Relaxed structures: Ti3Al

Films of Ti3Al with (0001) faces were cut to different thicknesses. Each has the bulk's composition, and bare surfaces. The in-plane lattice was held at the bulk's, and all atoms relaxed.

The (0001) surface of Ti3Al (P63/mmc), 4.6 Å film, relaxed in PBEsol (GPAW):
8
Lattice="5.6936 0 0 -2.8468 4.9308 0 0 0 15.2981" pbc="T T F"
Al 2.847 1.644 6.374
Ti 0 1.721 6.675
Ti -1.356 4.07 6.675
Ti 1.356 4.07 6.675
Ti 1.49 0.86 8.623
Ti 4.203 0.86 8.623
Ti 2.847 3.21 8.623
Al 0 3.287 8.924

The (0001) surface of Ti3Al (P63/mmc), 6.9 Å film, relaxed in PBEsol (GPAW):
12
Lattice="5.6936 0 0 -2.8468 4.9308 0 0 0 17.5962" pbc="T T F"
Al 2.847 1.644 6.461
Ti 0 1.704 6.557
Ti -1.371 4.079 6.557
Ti 1.371 4.079 6.557
Ti 1.439 0.831 8.798
Ti 4.255 0.831 8.798
Al 0 3.287 8.798
Ti 2.847 3.269 8.798
Ti 0 1.704 11.039
Ti -1.371 4.079 11.039
Ti 1.371 4.079 11.039
Al 2.847 1.644 11.135

The (0001) surface of Ti3Al (P63/mmc), 9.2 Å film, relaxed in PBEsol (GPAW):
16
Lattice="5.6936 0 0 -2.8468 4.9308 0 0 0 19.8942" pbc="T T F"
Al 2.847 1.644 6.442
Ti 0 1.708 6.587
Ti -1.368 4.077 6.587
Ti 1.368 4.077 6.587
Ti 1.444 0.834 8.736
Ti 4.25 0.834 8.736
Ti 2.847 3.264 8.736
Al 0 3.287 8.846
Al 2.847 1.644 11.048
Ti 0 1.667 11.158
Ti -1.403 4.097 11.158
Ti 1.403 4.097 11.158
Ti 1.479 0.854 13.307
Ti 4.215 0.854 13.307
Ti 2.847 3.223 13.307
Al 0 3.287 13.452

The (0001) surface of Ti3Al (P63/mmc), 11.5 Å film, relaxed in PBEsol (GPAW):
20
Lattice="5.6936 0 0 -2.8468 4.9308 0 0 0 22.1923" pbc="T T F"
Al 2.847 1.644 6.457
Ti 0 1.692 6.554
Ti -1.382 4.085 6.554
Ti 1.382 4.085 6.554
Ti 1.44 0.832 8.759
Ti 4.253 0.832 8.759
Al 0 3.287 8.807
Ti 2.847 3.268 8.759
Al 2.847 1.644 11.096
Ti 0 1.674 11.096
Ti -1.397 4.094 11.096
Ti 1.397 4.094 11.096
Ti 1.44 0.832 13.433
Ti 4.253 0.832 13.433
Al 0 3.287 13.385
Ti 2.847 3.268 13.433
Ti 0 1.692 15.639
Ti -1.382 4.085 15.639
Ti 1.382 4.085 15.639
Al 2.847 1.644 15.735
